Relaxed structures: BaCu3O4

A uniaxial stress strained BaCu3O4 along [001]. Positive strain is tensile. The atoms and the rest of the lattice relaxed, so that the only stress is the imposed one.

BaCu3O4 (Cmmm), +0.75% uniaxial strain along [001], spin-polarized, relaxed in r2SCAN (VASP):
{"group": "Cmmm", "cell": {"a": 5.514, "b": 10.987, "c": 3.974}, "sites": [["Ba", "2a", 0, 0, 0], ["Cu", "2c", 0, 0.5, 0.5], ["Cu", "4j", 0, 0.2472, 0.5], ["O", "8q", 0.2429, 0.3723, 0.5]]}

BaCu3O4 (Cmmm), +0.75% uniaxial strain along [001], spin-polarized, relaxed in PBEsol (VASP):
{"group": "Cmmm", "cell": {"a": 5.473, "b": 10.953, "c": 3.951}, "sites": [["Ba", "2a", 0, 0, 0], ["Cu", "2c", 0, 0.5, 0.5], ["Cu", "4j", 0, 0.2473, 0.5], ["O", "8q", 0.245, 0.3715, 0.5]]}

BaCu3O4 (Cmmm), +1.5% uniaxial strain along [001], spin-polarized, relaxed in r2SCAN (VASP):
{"group": "Cmmm", "cell": {"a": 5.511, "b": 10.98, "c": 4.003}, "sites": [["Ba", "2a", 0, 0, 0], ["Cu", "2c", 0, 0.5, 0.5], ["Cu", "4j", 0, 0.2472, 0.5], ["O", "8q", 0.2431, 0.3724, 0.5]]}

BaCu3O4 (Cmmm), +1.5% uniaxial strain along [001], spin-polarized, relaxed in PBEsol (VASP):
{"group": "Cmmm", "cell": {"a": 5.47, "b": 10.944, "c": 3.981}, "sites": [["Ba", "2a", 0, 0, 0], ["Cu", "2c", 0, 0.5, 0.5], ["Cu", "4j", 0, 0.2473, 0.5], ["O", "8q", 0.2453, 0.3716, 0.5]]}

BaCu3O4 (Cmmm), +2.25% uniaxial strain along [001], spin-polarized, relaxed in r2SCAN (VASP):
{"group": "Cmmm", "cell": {"a": 5.508, "b": 10.973, "c": 4.033}, "sites": [["Ba", "2a", 0, 0, 0], ["Cu", "2c", 0, 0.5, 0.5], ["Cu", "4j", 0, 0.2472, 0.5], ["O", "8q", 0.2433, 0.3725, 0.5]]}

BaCu3O4 (Cmmm), +2.25% uniaxial strain along [001], spin-polarized, relaxed in PBEsol (VASP):
{"group": "Cmmm", "cell": {"a": 5.467, "b": 10.937, "c": 4.01}, "sites": [["Ba", "2a", 0, 0, 0], ["Cu", "2c", 0, 0.5, 0.5], ["Cu", "4j", 0, 0.2474, 0.5], ["O", "8q", 0.2455, 0.3718, 0.5]]}

BaCu3O4 (Cmmm), +2.25% uniaxial strain along [001], other dimensions held, spin-polarized, relaxed in r2SCAN (VASP):
{"group": "Cmmm", "cell": {"a": 5.517, "b": 10.994, "c": 4.033}, "sites": [["Ba", "2a", 0, 0, 0], ["Cu", "2c", 0, 0.5, 0.5], ["Cu", "4j", 0, 0.2476, 0.5], ["O", "8q", 0.2455, 0.371, 0.5]]}

BaCu3O4 (Cmmm), +2.25% uniaxial strain along [001], other dimensions held, spin-polarized, relaxed in PBEsol (VASP):
{"group": "Cmmm", "cell": {"a": 5.477, "b": 10.961, "c": 4.01}, "sites": [["Ba", "2a", 0, 0, 0], ["Cu", "2c", 0, 0.5, 0.5], ["Cu", "4j", 0, 0.2473, 0.5], ["O", "8q", 0.2452, 0.3716, 0.5]]}
